Relaxed structures: La9In3N2

In La9In3N2, one N atom in 4 was replaced by C, O or S. All runs used one cell of 28 atoms, in which the atoms and the lattice relaxed.

La9In3N2 (P-3m1), relaxed in r2SCAN:
{"group": "P-3m1", "cell": {"a": 7.278, "c": 8.919}, "sites": [["In", "1a", 0, 0, 0], ["In", "2d", "1/3", "2/3", 0.667], ["La", "3e", 0, 0.5, 0], ["La", "6i", 0.1702, 0.3404, 0.3269], ["N", "2d", "1/3", "2/3", 0.1729]]}

La9In3N2 (P-3m1), relaxed in PBEsol:
{"group": "P-3m1", "cell": {"a": 7.143, "c": 8.743}, "sites": [["In", "1a", 0, 0, 0], ["In", "2d", "1/3", "2/3", 0.6666], ["La", "3e", 0, 0.5, 0], ["La", "6i", 0.1691, 0.3382, 0.3272], ["N", "2d", "1/3", "2/3", 0.1757]]}

La9In3N2 (P-3m1), relaxed in r2SCAN+D4:
{"group": "P-3m1", "cell": {"a": 7.251, "c": 8.886}, "sites": [["In", "1a", 0, 0, 0], ["In", "2d", "1/3", "2/3", 0.6669], ["La", "3e", 0, 0.5, 0], ["La", "6i", 0.1698, 0.3397, 0.3272], ["N", "2d", "1/3", "2/3", 0.1733]]}

La9In3N2 (P-3m1), relaxed in HSE06:
{"group": "P-3m1", "cell": {"a": 7.296, "c": 8.944}, "sites": [["In", "1a", 0, 0, 0], ["In", "2d", "1/3", "2/3", 0.3329], ["La", "3e", 0, 0.5, 0], ["La", "6i", 0.1716, 0.3432, 0.6739], ["N", "2d", "1/3", "2/3", 0.8299]]}

La9In3N2 (P-3m1), relaxed in HSE12s:
{"group": "P-3m1", "cell": {"a": 7.312, "c": 8.965}, "sites": [["In", "1a", 0, 0, 0], ["In", "2d", "1/3", "2/3", 0.3329], ["La", "3e", 0, 0.5, 0], ["La", "6i", 0.1717, 0.3434, 0.6745], ["N", "2d", "1/3", "2/3", 0.8298]]}

C substituting for N in La9In3N2 (P-3m1), 1 in 4, relaxed in r2SCAN:
28
Lattice="7.2928 0 0 -3.6464 6.3158 0 0 0 17.899" pbc="T T T"
C 0 4.211 1.62
La 0 2.117 2.928
La -1.813 5.257 2.928
La 1.813 5.257 2.928
In 3.646 2.105 2.983
La 1.87 1.079 6.041
La 5.423 1.079 6.041
In 0 4.211 5.99
La 3.646 4.157 6.041
N 3.646 2.105 7.405
In 0 0 8.952
La -1.821 3.159 8.955
La 1.821 3.159 8.955
La 0 6.313 8.955
N 0 4.211 10.493
In 3.646 2.105 11.922
La 0 2.155 11.871
La -1.78 5.238 11.871
La 1.78 5.238 11.871
In 0 4.211 14.909
La 1.86 1.074 14.961
La 5.433 1.074 14.961
La 3.646 4.168 14.961
N 3.646 2.105 16.294
In 0 0 17.874
La 3.646 0.014 17.891
La 1.835 3.151 17.891
La 5.458 3.151 17.891

C substituting for N in La9In3N2 (P-3m1), 1 in 4, relaxed in PBEsol:
28
Lattice="7.1501 0 0 -3.575 6.1922 0 0 0 17.5309" pbc="T T T"
C 0 4.128 1.606
La 0 2.056 2.879
In 3.575 2.064 2.93
La -1.795 5.164 2.879
La 1.795 5.164 2.879
La 1.822 1.052 5.906
La 5.328 1.052 5.906
In 0 4.128 5.856
La 3.575 4.088 5.906
N 3.575 2.064 7.233
In 0 0 8.765
La -1.787 3.097 8.769
La 1.787 3.097 8.769
La 0 6.191 8.769
N 0 4.128 10.301
La 0 2.098 11.629
La -1.758 5.143 11.629
La 1.758 5.143 11.629
In 3.575 2.064 11.682
La 1.809 1.044 14.65
La 5.341 1.044 14.65
In 0 4.128 14.6
La 3.575 4.103 14.65
N 3.575 2.064 15.94
In 0 0 17.512
La 3.575 0.013 17.524
La 1.799 3.089 17.524
La 5.351 3.089 17.524

C substituting for N in La9In3N2 (P-3m1), 1 in 4, relaxed in r2SCAN+D4:
28
Lattice="7.2637 0 0 -3.6319 6.2906 0 0 0 17.8284" pbc="T T T"
C 0 4.194 1.618
La 0 2.102 2.918
La -1.811 5.239 2.918
La 1.811 5.239 2.918
In 3.632 2.097 2.974
La 1.859 1.073 6.013
La 5.405 1.073 6.013
La 3.632 4.144 6.013
In 0 4.194 5.963
N 3.632 2.097 7.374
In 0 0 8.916
La -1.814 3.146 8.92
La 1.814 3.146 8.92
La 0 6.289 8.92
N 0 4.194 10.456
La 0 2.141 11.826
La -1.777 5.22 11.826
La 1.777 5.22 11.826
In 3.632 2.097 11.877
In 0 4.194 14.849
La 1.847 1.066 14.9
La 5.417 1.066 14.9
La 3.632 4.158 14.9
N 3.632 2.097 16.225
In 0 0 17.804
La 3.632 0.013 17.821
La 1.827 3.139 17.821
La 5.436 3.139 17.821

C substituting for N in La9In3N2 (P-3m1), 1 in 4, relaxed in HSE06:
28
Lattice="7.3175 0 0 -3.6587 6.3371 0 0 0 17.9484" pbc="T T T"
C 0 4.225 1.596
La 0 2.148 2.934
La -1.799 5.263 2.934
La 1.799 5.263 2.934
In 3.659 2.112 2.988
In 0 4.225 6.011
La 1.888 1.09 6.065
La 5.429 1.09 6.065
La 3.659 4.157 6.065
N 3.659 2.112 7.448
In 0 0 8.979
La -1.827 3.17 8.982
La 1.827 3.17 8.982
La 0 6.334 8.982
N 0 4.225 10.501
La 0 2.179 11.898
La -1.771 5.247 11.898
La 1.771 5.247 11.898
In 3.659 2.112 11.953
In 0 4.225 14.949
La 1.884 1.088 15.004
La 5.434 1.088 15.004
La 3.659 4.162 15.004
N 3.659 2.112 16.364
In 0 0 17.92
La 3.659 0.015 17.939
La 1.842 3.161 17.939
La 5.475 3.161 17.939

C substituting for N in La9In3N2 (P-3m1), 1 in 4, relaxed in HSE12s:
28
Lattice="7.3323 0 0 -3.6661 6.3499 0 0 0 17.9814" pbc="T T T"
C 0 4.233 1.597
La 0 2.154 2.939
La -1.8 5.273 2.939
La 1.8 5.273 2.939
In 3.666 2.117 2.995
In 0 4.233 6.022
La 1.894 1.094 6.079
La 5.438 1.094 6.079
La 3.666 4.163 6.079
N 3.666 2.117 7.46
In 0 0 8.994
La -1.831 3.176 8.998
La 1.831 3.176 8.998
La 0 6.347 8.998
N 0 4.233 10.519
La 0 2.186 11.916
La -1.773 5.257 11.916
La 1.773 5.257 11.916
In 3.666 2.117 11.974
La 1.889 1.091 15.035
La 5.443 1.091 15.035
In 0 4.233 14.976
La 3.666 4.169 15.035
N 3.666 2.117 16.392
In 0 0 17.954
La 3.666 0.014 17.972
La 1.845 3.168 17.972
La 5.487 3.168 17.972

O substituting for N in La9In3N2 (P-3m1), 1 in 4, relaxed in r2SCAN:
28
Lattice="7.2646 0 0 -3.6323 6.2914 0 0 0 17.8181" pbc="T T T"
In 0 0 0.017
O 0 4.194 1.432
La 0 2.141 2.952
In 3.632 2.097 2.967
La -1.778 5.221 2.952
La 1.778 5.221 2.952
In 0 4.194 5.935
La 1.85 1.068 5.99
La 5.415 1.068 5.99
La 3.632 4.155 5.99
N 3.632 2.097 7.363
In 0 0 8.907
La 3.632 0.002 8.903
La 1.818 3.145 8.903
La 5.447 3.145 8.903
N 0 4.194 10.45
La 0 2.137 11.819
La -1.782 5.223 11.819
La 1.782 5.223 11.819
In 3.632 2.097 11.878
La 1.861 1.074 14.899
La 5.404 1.074 14.899
La 3.632 4.142 14.899
In 0 4.194 14.85
N 3.632 2.097 16.35
La 3.632 0.017 17.811
La 1.831 3.137 17.811
La 5.434 3.137 17.811

O substituting for N in La9In3N2 (P-3m1), 1 in 4, relaxed in PBEsol:
28
Lattice="7.1348 0 0 -3.5674 6.1789 0 0 0 17.4805" pbc="T T T"
In 0 0 0.019
O 0 4.119 1.429
La 0 2.099 2.9
In 3.567 2.06 2.913
La -1.75 5.13 2.9
La 1.75 5.13 2.9
In 0 4.119 5.827
La 1.802 1.04 5.874
La 5.333 1.04 5.874
La 3.567 4.099 5.874
N 3.567 2.06 7.203
In 0 0 8.742
La 3.567 0.003 8.736
La 1.786 3.088 8.736
La 5.349 3.088 8.736
N 0 4.119 10.273
La 0 2.088 11.599
La -1.759 5.135 11.599
La 1.759 5.135 11.599
In 3.567 2.06 11.656
La 1.816 1.048 14.617
La 5.319 1.048 14.617
In 0 4.119 14.565
La 3.567 4.082 14.617
N 3.567 2.06 15.999
La 3.567 0.012 17.468
La 1.794 3.083 17.468
La 5.341 3.083 17.468

O substituting for N in La9In3N2 (P-3m1), 1 in 4, relaxed in r2SCAN+D4:
28
Lattice="7.2384 0 0 -3.6192 6.2686 0 0 0 17.7558" pbc="T T T"
In 0 0 0.017
O 0 4.179 1.43
La 0 2.13 2.945
La -1.775 5.204 2.945
La 1.775 5.204 2.945
In 3.619 2.09 2.959
In 0 4.179 5.913
La 1.838 1.061 5.968
La 5.401 1.061 5.968
La 3.619 4.146 5.968
N 3.619 2.09 7.332
In 0 0 8.878
La 3.619 0.002 8.872
La 1.811 3.133 8.872
La 5.427 3.133 8.872
N 0 4.179 10.416
La 0 2.125 11.78
In 3.619 2.09 11.835
La -1.779 5.206 11.78
La 1.779 5.206 11.78
La 1.851 1.069 14.844
La 5.387 1.069 14.844
La 3.619 4.131 14.844
In 0 4.179 14.799
N 3.619 2.09 16.288
La 3.619 0.016 17.748
La 1.824 3.126 17.748
La 5.415 3.126 17.748

O substituting for N in La9In3N2 (P-3m1), 1 in 4, relaxed in HSE06:
28
Lattice="7.2781 0 0 -3.6391 6.303 0 0 0 17.8558" pbc="T T T"
In 0 0 0.017
O 0 4.202 1.429
La 0 2.154 2.945
La -1.774 5.226 2.945
La 1.774 5.226 2.945
In 3.639 2.101 2.971
In 0 4.202 5.943
La 1.87 1.079 6.008
La 5.409 1.079 6.008
La 3.639 4.144 6.008
N 3.639 2.101 7.398
In 0 0 8.927
La 3.639 0.001 8.92
La 1.82 3.151 8.92
La 5.458 3.151 8.92
N 0 4.202 10.446
La 0 2.16 11.841
La -1.768 5.223 11.841
La 1.768 5.223 11.841
In 3.639 2.101 11.902
La 1.876 1.083 14.94
La 5.402 1.083 14.94
La 3.639 4.137 14.94
In 0 4.202 14.887
N 3.639 2.101 16.405
La 3.639 0.021 17.849
La 1.837 3.141 17.849
La 5.441 3.141 17.849

O substituting for N in La9In3N2 (P-3m1), 1 in 4, relaxed in HSE12s:
28
Lattice="7.2931 0 0 -3.6465 6.316 0 0 0 17.895" pbc="T T T"
In 0 0 0.017
O 0 4.211 1.428
La 0 2.16 2.947
La -1.776 5.236 2.947
La 1.776 5.236 2.947
In 3.647 2.105 2.976
La 1.876 1.083 6.024
La 5.417 1.083 6.024
In 0 4.211 5.956
La 3.647 4.15 6.024
N 3.647 2.105 7.418
In 0 0 8.947
La 3.647 0.001 8.94
La 1.824 3.158 8.94
La 5.469 3.158 8.94
N 0 4.211 10.467
In 3.647 2.105 11.928
La 0 2.167 11.864
La -1.77 5.233 11.864
La 1.77 5.233 11.864
In 0 4.211 14.92
La 1.881 1.086 14.977
La 5.412 1.086 14.977
La 3.647 4.144 14.977
N 3.647 2.105 16.443
La 3.647 0.02 17.888
La 1.84 3.148 17.888
La 5.453 3.148 17.888

S substituting for N in La9In3N2 (P-3m1), 1 in 4, relaxed in r2SCAN:
28
Lattice="7.3529 0 0 -3.6764 6.3678 0 0 0 18.0371" pbc="T T T"
S 0 4.245 1.512
In 3.676 2.123 3.027
La 0 2.032 3.132
La -1.916 5.352 3.132
La 1.916 5.352 3.132
La 1.891 1.092 6.147
La 5.462 1.092 6.147
In 0 4.245 6.068
La 3.676 4.184 6.147
N 3.676 2.123 7.52
In 0 0 9.041
La 3.676 0.002 9.041
La 1.84 3.183 9.041
La 5.513 3.183 9.041
N 0 4.245 10.57
La 0 2.178 11.943
La -1.79 5.279 11.943
La 1.79 5.279 11.943
In 3.676 2.123 12.002
La 1.871 1.08 15.004
La 5.482 1.08 15.004
In 0 4.245 14.982
La 3.676 4.208 15.004
N 3.676 2.123 16.324
La 3.676 0.105 17.908
La 1.929 3.131 17.908
La 5.423 3.131 17.908
In 0 0 18.022

S substituting for N in La9In3N2 (P-3m1), 1 in 4, relaxed in PBEsol:
28
Lattice="7.2184 0 0 -3.6092 6.2513 0 0 0 17.691" pbc="T T T"
S 0 4.168 1.504
In 3.609 2.084 2.969
La 0 1.983 3.079
La -1.892 5.26 3.079
La 1.892 5.26 3.079
In 0 4.168 5.946
La 1.85 1.068 6.022
La 5.369 1.068 6.022
La 3.609 4.115 6.022
N 3.609 2.084 7.369
In 0 0 8.867
La 3.609 0.003 8.871
La 1.807 3.124 8.871
La 5.411 3.124 8.871
N 0 4.168 10.391
La 0 2.128 11.72
La -1.767 5.187 11.72
La 1.767 5.187 11.72
In 3.609 2.084 11.775
La 1.822 1.052 14.71
La 5.396 1.052 14.71
La 3.609 4.147 14.71
In 0 4.168 14.696
N 3.609 2.084 15.978
La 3.609 0.099 17.557
La 1.89 3.076 17.557
La 5.328 3.076 17.557
In 0 0 17.681

S substituting for N in La9In3N2 (P-3m1), 1 in 4, relaxed in r2SCAN+D4:
28
Lattice="7.3252 0 0 -3.6626 6.3438 0 0 0 17.9699" pbc="T T T"
S 0 4.229 1.516
In 3.663 2.115 3.015
La 0 2.015 3.122
La -1.918 5.336 3.122
La 1.918 5.336 3.122
In 0 4.229 6.04
La 1.881 1.086 6.119
La 5.445 1.086 6.119
La 3.663 4.172 6.119
N 3.663 2.115 7.489
In 0 0 9.007
La 3.663 0.002 9.007
La 1.833 3.171 9.007
La 5.492 3.171 9.007
N 0 4.229 10.532
La 0 2.166 11.902
La -1.786 5.261 11.902
La 1.786 5.261 11.902
In 3.663 2.115 11.956
La 1.859 1.073 14.947
La 5.466 1.073 14.947
In 0 4.229 14.929
La 3.663 4.198 14.947
N 3.663 2.115 16.257
La 3.663 0.104 17.842
La 1.922 3.12 17.842
La 5.404 3.12 17.842
In 0 0 17.957

S substituting for N in La9In3N2 (P-3m1), 1 in 4, relaxed in HSE06:
28
Lattice="7.3712 0 0 -3.6856 6.3836 0 0 0 18.0829" pbc="T T T"
S 0 4.256 1.484
In 3.686 2.128 3.029
La 0 2.074 3.124
La -1.889 5.347 3.124
La 1.889 5.347 3.124
In 0 4.256 6.089
La 1.902 1.098 6.183
La 5.469 1.098 6.183
La 3.686 4.188 6.183
N 3.686 2.128 7.543
In 0 0 9.069
La 3.686 0 9.064
La -1.843 3.192 9.064
La 1.843 3.192 9.064
N 0 4.256 10.581
In 3.686 2.128 12.029
La 0 2.199 11.967
La -1.782 5.284 11.967
La 1.782 5.284 11.967
La 1.894 1.094 15.045
La 5.477 1.094 15.045
La 3.686 4.196 15.045
In 0 4.256 15.022
N 3.686 2.128 16.4
La 3.686 0.104 17.957
La 1.933 3.14 17.957
La 5.438 3.14 17.957
In 0 0 18.062

S substituting for N in La9In3N2 (P-3m1), 1 in 4, relaxed in HSE12s:
28
Lattice="7.3876 0 0 -3.6938 6.3978 0 0 0 18.1272" pbc="T T T"
S 0 4.265 1.484
In 3.694 2.133 3.037
La 0 2.082 3.13
La -1.891 5.357 3.13
La 1.891 5.357 3.13
In 0 4.265 6.105
La 1.908 1.101 6.203
La 5.48 1.101 6.203
La 3.694 4.195 6.203
N 3.694 2.133 7.566
In 0 0 9.092
La 3.694 0 9.088
La -1.847 3.199 9.088
La 1.847 3.199 9.088
N 0 4.265 10.605
La 0 2.206 11.992
La -1.783 5.295 11.992
La 1.783 5.295 11.992
In 3.694 2.133 12.059
La 1.901 1.098 15.083
La 5.487 1.098 15.083
La 3.694 4.203 15.083
In 0 4.265 15.058
N 3.694 2.133 16.443
La 3.694 0.104 17.998
La 1.937 3.147 17.998
La 5.45 3.147 17.998
In 0 0 18.104
